Crystal record: Mg11YCu (C2/m)

The starting structure is a calculated one from the Alexandria database (agm005694714).

Our DFT code relaxed the cell in r2SCAN, with our DFT code's soft PAW datasets, plane waves to 500 eV, Gaussian smearing of 0.1 eV. That geometry also served for LDA (GPAW). A copy was also relaxed with PBEsol (our DFT code) and the machine-learned potential SevenNet-0.

Computing times, on virtual CPUs of a shared AMD EPYC server
Method | k-points | One run
r2SCAN (our DFT code) | 6×6×4 | 97 s on 2 CPUs
r2SCAN (VASP) | 6×6×4 | not given
PBEsol (our DFT code) | 6×6×4 | 84 s on 1 CPU
LDA (GPAW) | 6×6×4 | not given
r2SCAN+D3(BJ)-ATM (our DFT code) | 6×6×4 | 78 s on 1 CPU
MS-B86bl (VASP) | 6×6×4 | not given
HSE06 (our DFT code) | 6×6×4 | 67 s on 8 CPUs
SevenNet-0 | n/a | under 1 s on 1 CPU
One run is the wall time to compute the 13-atom cell from scratch, at fixed geometry with those k-points, plus any analysis of its bands, orbitals and charges, which differs between methods.

The density of states is a broadened average over interpolated bands, and can be 20% or more from the value at the Fermi level itself.

{"space_group": "C2/m (No. 12)", "abc_angstrom": [5.728, 14.176, 7.6], "angles": [90, 110.92, 90], "sites": [["Mg", "2c", 0, 0, 0.5], ["Mg", "4e", 0.25, 0.25, 0], ["Mg", "8j", 0.0969, 0.3972, 0.2191], ["Mg", "8j", 0.1856, 0.1699, 0.3567], ["Cu", "2d", 0, 0.5, 0.5], ["Y", "2a", 0, 0, 0]]}

Formation energy (eV/atom): r2SCAN gives −0.037, PBEsol gives −0.024, SevenNet-0 gives −0.018
Bulk modulus (GPa): PBEsol gives 43, SevenNet-0 gives 40
Density of states within 0.4 eV of E_F (states/eV per atom): r2SCAN gives 0.41, PBEsol gives 0.45, LDA gives 0.46
Shear modulus (GPa): PBEsol gives 27, SevenNet-0 gives 14

At 0 K, PBEsol finds no imaginary vibration at the zone centre, though SevenNet-0 finds a vibration that is very soft or unstable.